Relaxed structures: Ti2Co4CuRh

Hydrostatic pressure was applied to Ti2Co4CuRh. The atoms and the lattice relaxed at each pressure.

Ti2Co4CuRh (P4/mmm), spin-polarized, relaxed in PBEsol:
{"group": "P4/mmm", "cell": {"a": 3.64, "c": 14.08}, "sites": [["Co", "2e", 0, 0.5, 0.5], ["Co", "2f", 0, 0.5, 0], ["Co", "4i", 0, 0.5, 0.2576], ["Cu", "2h", 0.5, 0.5, 0.3796], ["Rh", "2h", 0.5, 0.5, 0.1296], ["Ti", "2g", 0, 0, 0.1276], ["Ti", "2g", 0, 0, 0.3772]]}

Ti2Co4CuRh (P4/mmm), spin-polarized, relaxed in r2SCAN (doubtful):
{"group": "P4/mmm", "cell": {"a": 3.649, "c": 14.641}, "sites": [["Co", "2e", 0, 0.5, 0.5], ["Co", "2f", 0, 0.5, 0], ["Co", "4i", 0, 0.5, 0.2613], ["Cu", "2h", 0.5, 0.5, 0.382], ["Rh", "2h", 0.5, 0.5, 0.1306], ["Ti", "2g", 0, 0, 0.1358], ["Ti", "2g", 0, 0, 0.3812]]}

Ti2Co4CuRh (P4/mmm), at 2.5 GPa, spin-polarized, relaxed in PBEsol:
{"group": "P4/mmm", "cell": {"a": 3.627, "c": 14.021}, "sites": [["Co", "2e", 0, 0.5, 0.5], ["Co", "2f", 0, 0.5, 0], ["Co", "4i", 0, 0.5, 0.2577], ["Cu", "2h", 0.5, 0.5, 0.3796], ["Rh", "2h", 0.5, 0.5, 0.1296], ["Ti", "2g", 0, 0, 0.1277], ["Ti", "2g", 0, 0, 0.3773]]}

Ti2Co4CuRh (P4/mmm), at 2.5 GPa, spin-polarized, relaxed in r2SCAN (doubtful):
{"group": "P4/mmm", "cell": {"a": 3.635, "c": 14.562}, "sites": [["Co", "2e", 0, 0.5, 0.5], ["Co", "2f", 0, 0.5, 0], ["Co", "4i", 0, 0.5, 0.2614], ["Cu", "2h", 0.5, 0.5, 0.3819], ["Rh", "2h", 0.5, 0.5, 0.1307], ["Ti", "2g", 0, 0, 0.136], ["Ti", "2g", 0, 0, 0.3811]]}

Ti2Co4CuRh (P4/mmm), at 5 GPa, spin-polarized, relaxed in PBEsol:
{"group": "P4/mmm", "cell": {"a": 3.616, "c": 13.967}, "sites": [["Co", "2e", 0, 0.5, 0.5], ["Co", "2f", 0, 0.5, 0], ["Co", "4i", 0, 0.5, 0.2578], ["Cu", "2h", 0.5, 0.5, 0.3796], ["Rh", "2h", 0.5, 0.5, 0.1296], ["Ti", "2g", 0, 0, 0.1278], ["Ti", "2g", 0, 0, 0.3774]]}

Ti2Co4CuRh (P4/mmm), at 5 GPa, spin-polarized, relaxed in r2SCAN (doubtful):
{"group": "P4/mmm", "cell": {"a": 3.623, "c": 14.488}, "sites": [["Co", "2e", 0, 0.5, 0.5], ["Co", "2f", 0, 0.5, 0], ["Co", "4i", 0, 0.5, 0.2615], ["Cu", "2h", 0.5, 0.5, 0.3819], ["Rh", "2h", 0.5, 0.5, 0.1308], ["Ti", "2g", 0, 0, 0.1361], ["Ti", "2g", 0, 0, 0.381]]}

Ti2Co4CuRh (P4/mmm), at 7.5 GPa, spin-polarized, relaxed in PBEsol:
{"group": "P4/mmm", "cell": {"a": 3.604, "c": 13.917}, "sites": [["Co", "2e", 0, 0.5, 0.5], ["Co", "2f", 0, 0.5, 0], ["Co", "4i", 0, 0.5, 0.2579], ["Cu", "2h", 0.5, 0.5, 0.3797], ["Rh", "2h", 0.5, 0.5, 0.1296], ["Ti", "2g", 0, 0, 0.1279], ["Ti", "2g", 0, 0, 0.3775]]}

Ti2Co4CuRh (P4/mmm), at 7.5 GPa, spin-polarized, relaxed in r2SCAN (doubtful):
{"group": "P4/mmm", "cell": {"a": 3.611, "c": 14.42}, "sites": [["Co", "2e", 0, 0.5, 0.5], ["Co", "2f", 0, 0.5, 0], ["Co", "4i", 0, 0.5, 0.2616], ["Cu", "2h", 0.5, 0.5, 0.3819], ["Rh", "2h", 0.5, 0.5, 0.1309], ["Ti", "2g", 0, 0, 0.1362], ["Ti", "2g", 0, 0, 0.381]]}

Ti2Co4CuRh (P4/mmm), at 10 GPa, spin-polarized, relaxed in PBEsol:
{"group": "P4/mmm", "cell": {"a": 3.594, "c": 13.868}, "sites": [["Co", "2e", 0, 0.5, 0.5], ["Co", "2f", 0, 0.5, 0], ["Co", "4i", 0, 0.5, 0.2579], ["Cu", "2h", 0.5, 0.5, 0.3797], ["Rh", "2h", 0.5, 0.5, 0.1296], ["Ti", "2g", 0, 0, 0.128], ["Ti", "2g", 0, 0, 0.3776]]}

Ti2Co4CuRh (P4/mmm), at 10 GPa, spin-polarized, relaxed in r2SCAN (doubtful):
{"group": "P4/mmm", "cell": {"a": 3.6, "c": 14.355}, "sites": [["Co", "2e", 0, 0.5, 0.5], ["Co", "2f", 0, 0.5, 0], ["Co", "4i", 0, 0.5, 0.2616], ["Cu", "2h", 0.5, 0.5, 0.3818], ["Rh", "2h", 0.5, 0.5, 0.131], ["Ti", "2g", 0, 0, 0.1363], ["Ti", "2g", 0, 0, 0.3809]]}
